Crystal record: CrW2CN2 (Amm2)

This crystal was derived from VW2CN2 (Amm2; itself made from WN by substitution) by replacing V by Cr.

Method
PBEsol: plane-wave DFT (VASP), gave the structure
PET-OMat-S: machine-learned potential, relaxed for itself

Computing times, on virtual CPUs of a shared server
Method | k-points | One run
PBEsol (VASP) | 14×14×14 | 2.9 min on 2 CPUs
r2SCAN (VASP) | 14×14×14 | 2.9 min on 12 CPUs
PET-OMat-S | n/a | under 1 s on 1 CPU
One run is the wall time to compute the 6-atom cell from scratch, at fixed geometry with those k-points, plus any analysis of its bands, orbitals and charges, which differs between methods.

The properties listed below are for a state with no moment on Cr. The formation energy's elemental references include diamond-cubic C. The density of states is a broadened average over interpolated bands, and can be 20% or more from the value at the Fermi level itself.

Structure
The crystal is orthorhombic (Amm2). Its primitive cell in POSCAR format:
CrW2CN2
1.0
0 -2.8202 0
2.7703 0 0
0 1.4101 7.2667
C N Cr W
1 2 1 2
Direct
0.7819 0 0.5637
0.4405 0 0.881
0.1114 0 0.2229
0.3317 0.5 0.6634
0.9969 0.5 0.9937
0.671 0.5 0.342

Properties
Formation energy (eV/atom): PBEsol gives −0.352, PET-OMat-S gives −0.252
Volume per atom (Å³): PBEsol gives 9.46, PET-OMat-S gives 9.69
Bulk modulus (GPa): PET-OMat-S gives 360
Density of states at E_F (states/eV per atom): PBEsol gives 0.44

It has no band gap in PBEsol, and the states at the Fermi level are mainly Cr d and W d. Local-orbital LDA in the program SIESTA disagrees on the formation energy, giving −0.653 eV/atom.

Stability
At 0 K, PET-OMat-S finds no imaginary vibration in a supercell of 24 atoms.